Relaxed structures: InAlO3

A uniaxial stress strained InAlO3 along [1-100]. Positive strain is tensile. The atoms and the rest of the lattice relaxed, so that the only stress is the imposed one.

InAlO3 (R32), -1.5% uniaxial strain along [1-100], relaxed in PBEsol (VASP):
{"group": "C2", "cell": {"a": 8.858, "b": 5.223, "c": 5.434, "beta": 123.06}, "sites": [["Al", "4c", 0.102, 0, 0.3087], ["In", "4c", 0.1058, 0.4985, 0.8214], ["O", "2a", 0, 0.7318, 0], ["O", "2b", 0, 0.838, 0.5], ["O", "4c", 0.1355, 0.1354, 0.9998], ["O", "4c", 0.1686, 0.3312, 0.4991]]}

InAlO3 (R32), +3% uniaxial strain along [1-100], relaxed in PBEsol (VASP):
{"group": "C2", "cell": {"a": 9.263, "b": 5.129, "c": 5.447, "beta": 124.17}, "sites": [["Al", "4c", 0.1053, 0, 0.3102], ["In", "4c", 0.111, 0.5034, 0.8258], ["O", "2a", 0, 0.7271, 0], ["O", "2b", 0, 0.8361, 0.5], ["O", "4c", 0.1339, 0.1345, 0.0001], ["O", "4c", 0.1696, 0.3305, 0.503]]}

InAlO3 (R32), +3% uniaxial strain along [1-100], other dimensions held, relaxed in PBEsol (VASP):
{"group": "C2", "cell": {"a": 9.263, "b": 5.192, "c": 5.487, "beta": 124.24}, "sites": [["Al", "4c", 0.1047, 0.0001, 0.3098], ["In", "4c", 0.1099, 0.5025, 0.8253], ["O", "2a", 0, 0.7284, 0], ["O", "2b", 0, 0.8355, 0.5], ["O", "4c", 0.1342, 0.1349, 0.0002], ["O", "4c", 0.1691, 0.3306, 0.5019]]}
